Relaxed structures: LaPt2Zn2

In LaPt2Zn2, a fraction x of the Zn atoms was replaced by Ag. Every composition used one cell of 10 atoms with 4 of these sites, and the atoms and the lattice relaxed.

LaPt2Zn2 (Fmmm), relaxed in r2SCAN (our DFT code):
{"group": "Fmmm", "cell": {"a": 5.717, "b": 5.744, "c": 11.833}, "sites": [["La", "4a", 0, 0, 0], ["Pt", "8i", 0, 0, 0.3849], ["Zn", "8f", 0.25, 0.25, 0.25]]}

LaPt2Zn2 (Fmmm), relaxed in PBEsol (our DFT code):
{"group": "Fmmm", "cell": {"a": 5.633, "b": 5.657, "c": 11.883}, "sites": [["La", "4a", 0, 0, 0], ["Pt", "8i", 0, 0, 0.3868], ["Zn", "8f", 0.25, 0.25, 0.25]]}

LaPt2Zn2 (Fmmm), relaxed in optPBE-vdW (VASP):
{"group": "Fmmm", "cell": {"a": 5.736, "b": 5.753, "c": 12.184}, "sites": [["La", "4a", 0, 0, 0], ["Pt", "8i", 0, 0, 0.3871], ["Zn", "8f", 0.25, 0.25, 0.25]]}

LaPt2Zn2 (Fmmm), relaxed in r2SCAN+D3(BJ) (our DFT code):
{"group": "Fmmm", "cell": {"a": 5.668, "b": 5.7, "c": 11.823}, "sites": [["La", "4a", 0, 0, 0], ["Pt", "8i", 0, 0, 0.3853], ["Zn", "8f", 0.25, 0.25, 0.25]]}

LaPt2Zn2 (Fmmm), relaxed in HSE06 (our DFT code):
{"group": "Fmmm", "cell": {"a": 5.709, "b": 5.731, "c": 12.002}, "sites": [["La", "4a", 0, 0, 0], ["Pt", "8i", 0, 0, 0.3864], ["Zn", "8f", 0.25, 0.25, 0.25]]}

LaPt2Zn2 (Fmmm), relaxed in HSE12 (our DFT code):
{"group": "Fmmm", "cell": {"a": 5.708, "b": 5.734, "c": 11.998}, "sites": [["La", "4a", 0, 0, 0], ["Pt", "8i", 0, 0, 0.3862], ["Zn", "8f", 0.25, 0.25, 0.25]]}

La2Pt4Zn3Ag (C222), relaxed in PBEsol (our DFT code):
{"group": "C222", "cell": {"a": 5.626, "b": 12.203, "c": 5.606}, "sites": [["Ag", "2d", 0, 0, 0.5], ["La", "4k", 0.25, 0.25, 0.7432], ["Pt", "8l", 0.2347, 0.3591, 0.2346], ["Zn", "2a", 0, 0, 0], ["Zn", "2b", 0, 0.5, 0], ["Zn", "2c", 0, 0.5, 0.5]]}

La2Pt4Zn3Ag (C222), relaxed in r2SCAN+D3(BJ) (our DFT code):
{"group": "C222", "cell": {"a": 5.666, "b": 12.161, "c": 5.645}, "sites": [["Ag", "2d", 0, 0, 0.5], ["La", "4k", 0.25, 0.25, 0.7439], ["Pt", "8l", 0.2344, 0.3601, 0.2346], ["Zn", "2a", 0, 0, 0], ["Zn", "2b", 0, 0.5, 0], ["Zn", "2c", 0, 0.5, 0.5]]}

La2Pt4Zn3Ag (C222), relaxed in HSE06 (our DFT code):
{"group": "C222", "cell": {"a": 5.706, "b": 12.328, "c": 5.681}, "sites": [["Ag", "2d", 0, 0, 0.5], ["La", "4k", 0.25, 0.25, 0.7444], ["Pt", "8l", 0.2343, 0.3591, 0.2343], ["Zn", "2a", 0, 0, 0], ["Zn", "2b", 0, 0.5, 0], ["Zn", "2c", 0, 0.5, 0.5]]}

LaPt2ZnAg (F222), relaxed in r2SCAN (our DFT code):
{"group": "F222", "cell": {"a": 5.629, "b": 5.631, "c": 12.7}, "sites": [["Ag", "4c", 0.25, 0.25, 0.25], ["La", "4a", 0, 0, 0], ["Pt", "8g", 0, 0, 0.3948], ["Zn", "4d", 0.25, 0.25, 0.75]]}

LaPt2ZnAg (F222), relaxed in PBEsol (our DFT code):
{"group": "F222", "cell": {"a": 5.533, "b": 5.538, "c": 12.736}, "sites": [["Ag", "4d", 0.25, 0.25, 0.75], ["La", "4a", 0, 0, 0], ["Pt", "8g", 0, 0, 0.3958], ["Zn", "4c", 0.25, 0.25, 0.25]]}

LaPt2ZnAg (F222), relaxed in optPBE-vdW (VASP):
{"group": "F222", "cell": {"a": 5.651, "b": 5.651, "c": 13.029}, "sites": [["Ag", "4d", 0.25, 0.25, 0.75], ["La", "4a", 0, 0, 0], ["Pt", "8g", 0, 0, 0.3963], ["Zn", "4c", 0.25, 0.25, 0.25]]}

LaPt2ZnAg (F222), relaxed in r2SCAN+D3(BJ) (our DFT code):
{"group": "F222", "cell": {"a": 5.57, "b": 5.571, "c": 12.734}, "sites": [["Ag", "4d", 0.25, 0.25, 0.75], ["La", "4a", 0, 0, 0], ["Pt", "8g", 0, 0, 0.3952], ["Zn", "4c", 0.25, 0.25, 0.25]]}

LaPt2ZnAg (F222), relaxed in HSE06 (our DFT code):
{"group": "F222", "cell": {"a": 5.591, "b": 5.595, "c": 12.955}, "sites": [["Ag", "4d", 0.25, 0.25, 0.75], ["La", "4a", 0, 0, 0], ["Pt", "8g", 0, 0, 0.3964], ["Zn", "4c", 0.25, 0.25, 0.25]]}

LaPt2ZnAg (F222), relaxed in HSE12 (our DFT code):
{"group": "F222", "cell": {"a": 5.578, "b": 5.583, "c": 13.01}, "sites": [["Ag", "4d", 0.25, 0.25, 0.75], ["La", "4a", 0, 0, 0], ["Pt", "8g", 0, 0, 0.3966], ["Zn", "4c", 0.25, 0.25, 0.25]]}

La2Pt4ZnAg3 (C222), relaxed in PBEsol (our DFT code):
{"group": "C222", "cell": {"a": 5.579, "b": 12.77, "c": 5.567}, "sites": [["Ag", "2a", 0, 0, 0], ["Ag", "2b", 0, 0.5, 0], ["Ag", "2d", 0, 0, 0.5], ["La", "4k", 0.25, 0.25, 0.7567], ["Pt", "8l", 0.2323, 0.3527, 0.2662], ["Zn", "2c", 0, 0.5, 0.5]]}

La2Pt4ZnAg3 (C222), relaxed in r2SCAN+D3(BJ) (our DFT code):
{"group": "C222", "cell": {"a": 5.609, "b": 12.807, "c": 5.596}, "sites": [["Ag", "2a", 0, 0, 0], ["Ag", "2b", 0, 0.5, 0], ["Ag", "2d", 0, 0, 0.5], ["La", "4k", 0.25, 0.25, 0.7566], ["Pt", "8l", 0.2313, 0.353, 0.2672], ["Zn", "2c", 0, 0.5, 0.5]]}

La2Pt4ZnAg3 (C222), relaxed in HSE06 (our DFT code):
{"group": "C222", "cell": {"a": 5.651, "b": 12.953, "c": 5.638}, "sites": [["Ag", "2a", 0, 0, 0], ["Ag", "2b", 0, 0.5, 0], ["Ag", "2d", 0, 0, 0.5], ["La", "4k", 0.25, 0.25, 0.7554], ["Pt", "8l", 0.2315, 0.3522, 0.267], ["Zn", "2c", 0, 0.5, 0.5]]}

LaPt2Ag2 (Fmmm), relaxed in r2SCAN (our DFT code):
{"group": "Fmmm", "cell": {"a": 5.691, "b": 5.692, "c": 12.885}, "sites": [["Ag", "8f", 0.25, 0.25, 0.25], ["La", "4a", 0, 0, 0], ["Pt", "8i", 0, 0, 0.3991]]}

LaPt2Ag2 (Fmmm), relaxed in PBEsol (our DFT code):
{"group": "Fmmm", "cell": {"a": 5.626, "b": 5.627, "c": 12.768}, "sites": [["Ag", "8f", 0.25, 0.25, 0.25], ["La", "4a", 0, 0, 0], ["Pt", "8i", 0, 0, 0.3989]]}

LaPt2Ag2 (Fmmm), relaxed in optPBE-vdW (VASP):
{"group": "Fmmm", "cell": {"a": 5.722, "b": 5.723, "c": 13.14}, "sites": [["Ag", "8f", 0.25, 0.25, 0.25], ["La", "4a", 0, 0, 0], ["Pt", "8i", 0, 0, 0.4]]}

LaPt2Ag2 (Fmmm), relaxed in r2SCAN+D3(BJ) (our DFT code):
{"group": "Fmmm", "cell": {"a": 5.648, "b": 5.649, "c": 12.848}, "sites": [["Ag", "8f", 0.25, 0.25, 0.25], ["La", "4a", 0, 0, 0], ["Pt", "8i", 0, 0, 0.399]]}

LaPt2Ag2 (Fmmm), relaxed in HSE06 (our DFT code):
{"group": "Fmmm", "cell": {"a": 5.697, "b": 5.698, "c": 12.948}, "sites": [["Ag", "8f", 0.25, 0.25, 0.25], ["La", "4a", 0, 0, 0], ["Pt", "8i", 0, 0, 0.3996]]}
